Relaxed structures: SnSi

The Si and Sn atoms of SnSi were arranged in different patterns on the sites that they share. All patterns used one cell of 8 atoms, and the atoms and the lattice relaxed.

SnSi (F-43m), Pmm2 order with 100% unlike pairs, relaxed in PBE (VASP):
{"group": "F-43m", "cell": {"a": 6.069}, "sites": [["Si", "4c", 0.25, 0.25, 0.25], ["Sn", "4b", 0, 0, 0.5]]}

SnSi (Pmma), Pmm2 order with 50% unlike pairs, relaxed in PBE (VASP):
{"group": "Pmma", "cell": {"a": 4.211, "b": 4.295, "c": 6.125}, "sites": [["Si", "2e", 0.25, 0, 0.3964], ["Sn", "2f", 0.25, 0.5, 0.1501]]}

SnSi (I212121), relaxed in PBE (VASP):
{"group": "I2_12_12_1", "cell": {"a": 6.035, "b": 6.046, "c": 12.091}, "sites": [["Si", "4b", 0.25, 0.0327, 0.5], ["Si", "4c", 0, 0.25, 0.6117], ["Sn", "4a", 0.2159, 0.5, 0.75], ["Sn", "4c", 0, 0.25, 0.1149]]}
